Computed properties of BaSrAgSbO6 (I-4)

This crystal was built from Ba2AgSbO6 (I4/m) by replacing 50% of the Ba by Sr in an ordered pattern.

Structure relaxed by r2SCAN in our DFT code. Relaxed separately: the hybrid HSE06 (our DFT code) and PBEsol (our DFT code).

Computing times, on virtual CPUs of a shared AMD EPYC server
Method | k-points | One run
r2SCAN (our DFT code) | 7×7×7 | 95 s on 1 CPU
r2SCAN (VASP) | 7×7×7 | not given
PBEsol (our DFT code) | 7×7×7 | 59 s on 1 CPU
LAK (VASP) | 7×7×7 | not given
TM (VASP) | 7×7×7 | not given
HSE06 (our DFT code) | 7×7×7 | 74 s on 6 CPUs
DD-r2SCANH (our DFT code) | 4×4×4 | 68 s on 2 CPUs
One run is the wall time to compute the 10-atom cell from scratch, at fixed geometry with those k-points, plus any analysis of its bands, orbitals and charges, which differs between methods. One run of DD-r2SCANH (our DFT code) leaves out the run for its permittivity.

Spin-orbit coupling is left out of the properties listed below, though the crystal holds Sb.

Property | Method and value
Band gap (eV) | r2SCAN gives 1.07, HSE06 gives 2.24, PBEsol gives 0.88
Formation energy (eV/atom) | r2SCAN gives −1.904, HSE06 gives −1.670, PBEsol gives −1.782
Volume per atom (Å³) | r2SCAN gives 14.03, HSE06 gives 13.94, PBEsol gives 13.87
Bulk modulus (GPa) | r2SCAN gives 119, HSE06 gives 118, PBEsol gives 116
Harmonic-mean hole mass (m_e) | r2SCAN gives 1.86, PBEsol gives 1.71

In r2SCAN the gap is indirect; the valence edge is mainly O p and Ag d; the conduction edge is mainly O p and Ag d.

At 0 K, PBEsol finds no imaginary vibration at the zone centre, though the machine-learned potential MACE-MPA-0 finds it unstable, with imaginary vibration at the zone centre (down to 37i cm⁻¹).

data_BaSrAgSbO6
_symmetry_space_group_name_H-M 'I-4'
_symmetry_Int_Tables_number 82
_cell_length_a 5.545
_cell_length_b 5.545
_cell_length_c 9.126
_cell_angle_alpha 90
_cell_angle_beta 90
_cell_angle_gamma 90
loop_
_atom_site_label
_atom_site_fract_x
_atom_site_fract_y
_atom_site_fract_z
O1 0 0 0.2869
O2 0.1894 0.311 0.0117
Ag1 0 0 0
Sb1 0 0 0.5
Sr1 0 0.5 0.25
Ba1 0.5 0 0.25